Relaxed structures: CuTi4InSe8

One point defect at a time was put into CuTi4InSe8: In-on-Ti antisite; Cu-on-Se antisite (next to 1 Cu and 3 Ti). The perfect cell has 28 atoms. Its lattice was held, and the atoms relaxed.

A neutral In-on-Ti antisite in CuTi4InSe8 (I-4m2), 28-atom cell, spin-polarized, relaxed in r2SCAN:
28
Lattice="-5.3749 -5.3749 0 -5.3749 5.3749 0 0 0 -10.7498" pbc="T T T"
Cu -5.315 5.315 -10.722
Se -6.544 -1.249 -9.53
Se -4.126 1.169 -9.53
Se -9.338 1.361 -9.41
Ti -6.763 1.388 -9.367
Se -6.736 3.964 -9.41
Ti -3.875 -1.5 -9.211
In -2.709 2.709 -8.02
Ti -3.919 -3.777 -6.9
Ti -1.597 -1.456 -6.9
Se -6.772 1.397 -6.782
Se -4.095 -1.28 -6.736
Se -4.276 4.276 -6.73
Se -1.215 1.215 -6.568
Cu -5.45 0.075 -5.341
Se -4.197 -4.015 -4.227
Se -1.359 -1.178 -4.227
Se -6.681 -1.386 -3.957
Se -3.988 1.307 -3.957
In -4.03 4.03 -4.033
Ti -1.476 1.476 -3.846
In -8.038 2.663 -2.614
Ti -6.792 -1.567 -1.433
Ti -3.808 1.417 -1.433
Se -1.292 1.292 -1.343
Se -3.936 3.936 -1.285
Se -6.516 1.142 -1.222
Se -4.151 -1.224 -1.143

A neutral In-on-Ti antisite in CuTi4InSe8 (I-4m2), 28-atom cell, spin-polarized, relaxed in PBEsol:
28
Lattice="-5.307 -5.307 0 -5.307 5.307 0 0 0 -10.6139" pbc="T T T"
Se -6.448 -1.141 -9.393
Se -4.166 1.141 -9.393
Se -3.979 -3.969 -9.326
Se -1.338 -1.327 -9.326
Ti -3.806 -1.501 -9.101
Ti -6.818 1.511 -9.096
In -2.661 2.661 -7.971
Ti -3.851 -3.73 -6.855
Ti -1.577 -1.456 -6.855
Se -4.05 -1.256 -6.656
Se -4.251 4.251 -6.724
Se -6.681 1.374 -6.616
Se -1.198 1.198 -6.465
Cu -5.363 0.056 -5.246
Se -4.185 -3.927 -4.236
Se -1.38 -1.122 -4.236
In -3.991 3.991 -4.025
Se -6.581 -1.364 -3.876
Se -3.943 1.274 -3.876
Ti -1.467 1.467 -3.763
In -7.869 2.562 -2.636
Ti -6.63 -1.542 -1.388
Ti -3.765 1.323 -1.388
Se -1.269 1.269 -1.283
Se -3.829 3.829 -1.286
Se -4.04 -1.267 -1.12
Se -6.424 1.117 -1.104
Cu -5.193 5.193 -0.045

A neutral Cu-on-Se antisite (next to 1 Cu and 3 Ti) in CuTi4InSe8 (I-4m2), 28-atom cell, spin-polarized, relaxed in r2SCAN:
28
Lattice="-5.3749 -5.3749 0 -5.3749 5.3749 0 0 0 -10.7498" pbc="T T T"
Cu -5.368 5.368 -10.731
Se -6.633 -1.151 -9.527
Se -4.224 1.258 -9.527
Se -4.03 -3.955 -9.412
Ti -3.97 -1.405 -9.365
Se -1.42 -1.345 -9.412
Ti -6.893 1.518 -9.114
In -2.618 2.618 -8.02
Ti -9.136 1.495 -6.903
Ti -6.869 3.761 -6.903
Se -4.022 -1.353 -6.826
Se -4.183 4.183 -6.665
Se -1.127 1.127 -6.581
Cu -6.565 1.19 -6.561
Cu -5.177 -0.198 -5.179
Se -4.153 -4.084 -4.234
Se -1.291 -1.222 -4.234
Se -6.832 -1.349 -4.026
Se -4.026 1.457 -4.026
Ti -4.041 4.041 -4.019
Ti -1.472 1.472 -3.894
In -8.021 2.646 -2.604
Ti -6.894 -1.509 -1.481
Ti -3.866 1.519 -1.481
Se -1.358 1.358 -1.36
Se -4.043 4.043 -1.422
Se -4.209 -1.166 -1.256
Se -6.557 1.182 -1.112

A neutral Cu-on-Se antisite (next to 1 Cu and 3 Ti) in CuTi4InSe8 (I-4m2), 28-atom cell, spin-polarized, relaxed in PBEsol:
28
Lattice="-5.307 -5.307 0 -5.307 5.307 0 0 0 -10.6139" pbc="T T T"
Cu -0.029 0.029 -10.599
Se -6.487 -1.149 -9.448
Se -4.158 1.18 -9.448
Se -3.969 -3.958 -9.28
Se -1.349 -1.338 -9.28
Ti -3.83 -1.477 -9.188
Ti -6.781 1.475 -9.039
In -2.619 2.619 -7.964
Ti -9.064 1.451 -6.786
Ti -6.758 3.757 -6.786
Se -3.958 -1.349 -6.718
Se -1.137 1.137 -6.479
Cu -6.543 1.236 -6.513
Se -4.123 4.123 -6.493
Cu -5.163 -0.144 -5.222
Se -4.148 -4.107 -4.159
Se -1.2 -1.159 -4.159
Se -6.705 -1.289 -4.002
Se -4.018 1.398 -4.002
Ti -1.521 1.521 -3.84
Ti -3.863 3.863 -3.826
In -7.958 2.652 -2.631
Ti -6.831 -1.47 -1.507
Ti -3.837 1.524 -1.507
Se -1.35 1.35 -1.357
Se -4.006 4.006 -1.338
Se -4.17 -1.136 -1.203
Se -6.484 1.177 -1.129
